Monoclinic Ga2Ge from first principles

This crystal was modelled from Ga2Al (C2/m) by replacing Al by Ge.

PBEsol: plane-wave DFT (our DFT code), gave the structure
HSE06: hybrid DFT (our DFT code), relaxed for itself

Computing times, on virtual CPUs of a shared AMD EPYC server
Method | k-points | One run
PBEsol (our DFT code) | 16×16×6 | 47 s on 1 CPU
HSE06 (our DFT code) | 13×13×5 | 48 s on 4 CPUs
One run is the wall time to compute the 3-atom cell from scratch, at fixed geometry with those k-points, plus any analysis of its bands, orbitals and charges, which differs between methods.

The plasma energy is the unscreened one, from the bands' slopes on the Fermi surface, which was sampled on a fine grid of its own, and not on the k-mesh. It is not the plasmon's energy, which is shifted by transitions between bands. Among metals that have been measured, Drude fits to optical data mostly come within 10% of such values for simple and noble metals. They are up to about 40% lower for transition metals and their compounds, and lower still for strongly correlated ones. The mean over directions is a root mean square. The product ρλ of resistivity and mean free path follows from the Fermi surface alone, which was sampled on a fine grid of its own, and not on the k-mesh. It assumes one mean free path λ for all electrons, and gives neither ρ nor λ by itself. The smaller it is, the less resistivity a thin film's or wire's surfaces add. As a guide to real films it is rough: among metals that have been measured, fits to resistivity against thickness match it for some, and are larger for most, at times tenfold. The mean over directions is a harmonic one. HSE06 tends to make a metal's bands too wide and its moments too large, so a GGA is often nearer to measurement.

Formation energy (eV/atom): PBEsol gives 0.099, HSE06 gives 0.193
Volume per atom (Å³): PBEsol gives 18.05, HSE06 gives 18.70
Drude plasma energy (mean over directions), in eV: PBEsol gives 11.11
Resistivity times mean free path, ρλ (mean over directions), in 10⁻¹⁶ Ω m²: PBEsol gives 5.92

It has no band gap in PBEsol, and the states at the Fermi level are mainly Ga p and Ge p. It has none in HSE06 either. Local-orbital PBEsol in the program CP2K has no result, as its relaxation didn't settle in 14 steps. The hybrid HISS+SOC in our DFT code has no result, as its relaxation didn't settle in 14 steps.

At 0 K, PBEsol finds it unstable against strain. In PBEsol it is unstable against its elements.

data_Ga2Ge
_symmetry_space_group_name_H-M 'C2/m'
_symmetry_Int_Tables_number 12
_cell_length_a 5.262
_cell_length_b 2.794
_cell_length_c 7.481
_cell_angle_alpha 90
_cell_angle_beta 99.96
_cell_angle_gamma 90
loop_
_atom_site_label
_atom_site_fract_x
_atom_site_fract_y
_atom_site_fract_z
Ge1 0 0 0
Ga1 0.3245 0 0.3339